Relaxed structures: PNO

A uniaxial stress strained PNO along [100]. Positive strain is tensile. Indices refer to the conventional cell of the ordered crystal (I212121). On the tetragonal axes of the simpler crystal in which N and O aren't told apart, [100] is of the type <100>. The atoms and the rest of the lattice relaxed, so that the only stress is the imposed one.

PNO (I212121), relaxed in PBEsol+D3(BJ) (GPAW):
{"group": "I2_12_12_1", "cell": {"a": 4.394, "b": 4.71, "c": 7.043}, "sites": [["N", "4a", 0.159, 0, 0.75], ["O", "4b", 0.25, 0.3888, 0.5], ["P", "4c", 0, 0.25, 0.6393]]}

PNO (I212121), relaxed in r2SCAN+D4 (our DFT code):
{"group": "I2_12_12_1", "cell": {"a": 4.401, "b": 4.726, "c": 7.017}, "sites": [["N", "4a", 0.1506, 0, 0.75], ["O", "4b", 0.25, 0.3804, 0.5], ["P", "4c", 0, 0.25, 0.639]]}

PNO (I212121), -1.6% uniaxial strain along [100], relaxed in r2SCAN (our DFT code):
{"group": "I2_12_12_1", "cell": {"a": 4.375, "b": 4.747, "c": 7.071}, "sites": [["N", "4a", 0.1493, 0, 0.75], ["O", "4b", 0.25, 0.3788, 0.5], ["P", "4c", 0, 0.25, 0.6395]]}

PNO (I212121), -1.6% uniaxial strain along [100], relaxed in PBEsol (our DFT code):
{"group": "I2_12_12_1", "cell": {"a": 4.402, "b": 4.772, "c": 7.081}, "sites": [["N", "4a", 0.1495, 0, 0.75], ["O", "4b", 0.25, 0.3798, 0.5], ["P", "4c", 0, 0.25, 0.6396]]}

PNO (I212121), -1.6% uniaxial strain along [100], relaxed in PBEsol+D3(BJ) (GPAW):
{"group": "I2_12_12_1", "cell": {"a": 4.325, "b": 4.684, "c": 7.092}, "sites": [["N", "4a", 0.1636, 0, 0.75], ["O", "4b", 0.25, 0.3919, 0.5], ["P", "4c", 0, 0.25, 0.6397]]}

PNO (I212121), -1.6% uniaxial strain along [100], relaxed in r2SCAN+D4 (our DFT code):
{"group": "I2_12_12_1", "cell": {"a": 4.331, "b": 4.701, "c": 7.064}, "sites": [["N", "4a", 0.1553, 0, 0.75], ["O", "4b", 0.25, 0.3837, 0.5], ["P", "4c", 0, 0.25, 0.6395]]}

PNO (I212121), -0.8% uniaxial strain along [100], relaxed in r2SCAN (our DFT code):
{"group": "I2_12_12_1", "cell": {"a": 4.41, "b": 4.76, "c": 7.048}, "sites": [["N", "4a", 0.1469, 0, 0.75], ["O", "4b", 0.25, 0.3771, 0.5], ["P", "4c", 0, 0.25, 0.6393]]}

PNO (I212121), -0.8% uniaxial strain along [100], relaxed in PBEsol (our DFT code):
{"group": "I2_12_12_1", "cell": {"a": 4.438, "b": 4.785, "c": 7.059}, "sites": [["N", "4a", 0.147, 0, 0.75], ["O", "4b", 0.25, 0.378, 0.5], ["P", "4c", 0, 0.25, 0.6393]]}

PNO (I212121), -0.8% uniaxial strain along [100], relaxed in PBEsol+D3(BJ) (GPAW):
{"group": "I2_12_12_1", "cell": {"a": 4.36, "b": 4.697, "c": 7.068}, "sites": [["N", "4a", 0.1613, 0, 0.75], ["O", "4b", 0.25, 0.3903, 0.5], ["P", "4c", 0, 0.25, 0.6395]]}

PNO (I212121), -0.8% uniaxial strain along [100], relaxed in r2SCAN+D4 (our DFT code):
{"group": "I2_12_12_1", "cell": {"a": 4.366, "b": 4.714, "c": 7.04}, "sites": [["N", "4a", 0.153, 0, 0.75], ["O", "4b", 0.25, 0.382, 0.5], ["P", "4c", 0, 0.25, 0.6392]]}

PNO (I212121), +0.8% uniaxial strain along [100], relaxed in r2SCAN (our DFT code):
{"group": "I2_12_12_1", "cell": {"a": 4.481, "b": 4.786, "c": 7.002}, "sites": [["N", "4a", 0.1421, 0, 0.75], ["O", "4b", 0.25, 0.3736, 0.5], ["P", "4c", 0, 0.25, 0.6388]]}

PNO (I212121), +0.8% uniaxial strain along [100], relaxed in PBEsol (our DFT code):
{"group": "I2_12_12_1", "cell": {"a": 4.509, "b": 4.812, "c": 7.014}, "sites": [["N", "4a", 0.1421, 0, 0.75], ["O", "4b", 0.25, 0.3744, 0.5], ["P", "4c", 0, 0.25, 0.6389]]}

PNO (I212121), +0.8% uniaxial strain along [100], relaxed in PBEsol+D3(BJ) (GPAW):
{"group": "I2_12_12_1", "cell": {"a": 4.43, "b": 4.723, "c": 7.018}, "sites": [["N", "4a", 0.1567, 0, 0.75], ["O", "4b", 0.25, 0.3872, 0.5], ["P", "4c", 0, 0.25, 0.6391]]}

PNO (I212121), +0.8% uniaxial strain along [100], relaxed in r2SCAN+D4 (our DFT code):
{"group": "I2_12_12_1", "cell": {"a": 4.437, "b": 4.739, "c": 6.993}, "sites": [["N", "4a", 0.1483, 0, 0.75], ["O", "4b", 0.25, 0.3787, 0.5], ["P", "4c", 0, 0.25, 0.6388]]}

PNO (I212121), +1.6% uniaxial strain along [100], relaxed in r2SCAN (our DFT code):
{"group": "I2_12_12_1", "cell": {"a": 4.517, "b": 4.799, "c": 6.979}, "sites": [["N", "4a", 0.1398, 0, 0.75], ["O", "4b", 0.25, 0.3719, 0.5], ["P", "4c", 0, 0.25, 0.6386]]}

PNO (I212121), +1.6% uniaxial strain along [100], relaxed in PBEsol (our DFT code):
{"group": "I2_12_12_1", "cell": {"a": 4.545, "b": 4.826, "c": 6.992}, "sites": [["N", "4a", 0.1396, 0, 0.75], ["O", "4b", 0.25, 0.3726, 0.5], ["P", "4c", 0, 0.25, 0.6387]]}

PNO (I212121), +1.6% uniaxial strain along [100], relaxed in PBEsol+D3(BJ) (GPAW):
{"group": "I2_12_12_1", "cell": {"a": 4.465, "b": 4.737, "c": 6.993}, "sites": [["N", "4a", 0.1544, 0, 0.75], ["O", "4b", 0.25, 0.3856, 0.5], ["P", "4c", 0, 0.25, 0.6388]]}

PNO (I212121), +1.6% uniaxial strain along [100], relaxed in r2SCAN+D4 (our DFT code):
{"group": "I2_12_12_1", "cell": {"a": 4.472, "b": 4.752, "c": 6.969}, "sites": [["N", "4a", 0.146, 0, 0.75], ["O", "4b", 0.25, 0.3771, 0.5], ["P", "4c", 0, 0.25, 0.6386]]}

PNO (I212121), +1.6% uniaxial strain along [100], other dimensions held, relaxed in r2SCAN (our DFT code):
{"group": "I2_12_12_1", "cell": {"a": 4.517, "b": 4.772, "c": 7.024}, "sites": [["N", "4a", 0.1403, 0, 0.75], ["O", "4b", 0.25, 0.3722, 0.5], ["P", "4c", 0, 0.25, 0.6382]]}

PNO (I212121), +1.6% uniaxial strain along [100], other dimensions held, relaxed in PBEsol (our DFT code):
{"group": "I2_12_12_1", "cell": {"a": 4.545, "b": 4.799, "c": 7.036}, "sites": [["N", "4a", 0.1402, 0, 0.75], ["O", "4b", 0.25, 0.3729, 0.5], ["P", "4c", 0, 0.25, 0.6382]]}

PNO (I212121), +1.6% uniaxial strain along [100], other dimensions held, relaxed in PBEsol+D3(BJ) (GPAW):
{"group": "I2_12_12_1", "cell": {"a": 4.465, "b": 4.71, "c": 7.042}, "sites": [["N", "4a", 0.1547, 0, 0.75], ["O", "4b", 0.25, 0.3857, 0.5], ["P", "4c", 0, 0.25, 0.6384]]}

PNO (I212121), +1.6% uniaxial strain along [100], other dimensions held, relaxed in r2SCAN+D4 (our DFT code):
{"group": "I2_12_12_1", "cell": {"a": 4.472, "b": 4.726, "c": 7.017}, "sites": [["N", "4a", 0.1463, 0, 0.75], ["O", "4b", 0.25, 0.3773, 0.5], ["P", "4c", 0, 0.25, 0.6381]]}
